Relaxed structures: Ga2PAs

The amount of S in Ga2PAs was varied, by putting it in place of one P atom in cells of 28 and 16 atoms. In each cell the atoms and the lattice relaxed.

S substituting for P in Ga2PAs (R3m), 14.3% S, relaxed in PBE (VASP):
{"group": "R3", "cell": {"a": 10.585, "c": 19.536}, "sites": [["As", "3a", 0, 0, 0.6246], ["As", "9b", 0.0476, 0.8104, 0.2918], ["As", "9b", 0.1423, 0.427, 0.6255], ["Ga", "3a", 0, 0, 0.4971], ["Ga", "3a", 0, 0, 0.9994], ["Ga", "9b", 0.046, 0.8092, 0.6693], ["Ga", "9b", 0.0497, 0.8018, 0.1648], ["Ga", "9b", 0.1429, 0.4282, 0.0027], ["Ga", "9b", 0.143, 0.4291, 0.4976], ["P", "9b", 0.0471, 0.8106, 0.7916], ["P", "9b", 0.1422, 0.4297, 0.1248], ["S", "3a", 0, 0, 0.1251]]}

S substituting for P in Ga2PAs (R3m), 25% S, relaxed in PBE (VASP):
{"group": "R3m", "cell": {"a": 8.029, "c": 19.573}, "sites": [["As", "3a", 0, 0, 0.6245], ["As", "9b", 0.1676, 0.3353, 0.959], ["Ga", "3a", 0, 0, 0.4972], ["Ga", "3a", 0, 0, 0.9998], ["Ga", "9b", 0.0119, 0.5059, 0.4983], ["Ga", "9b", 0.1679, 0.3358, 0.3359], ["P", "9b", 0.0012, 0.5006, 0.1246], ["S", "3a", 0, 0, 0.1252]]}
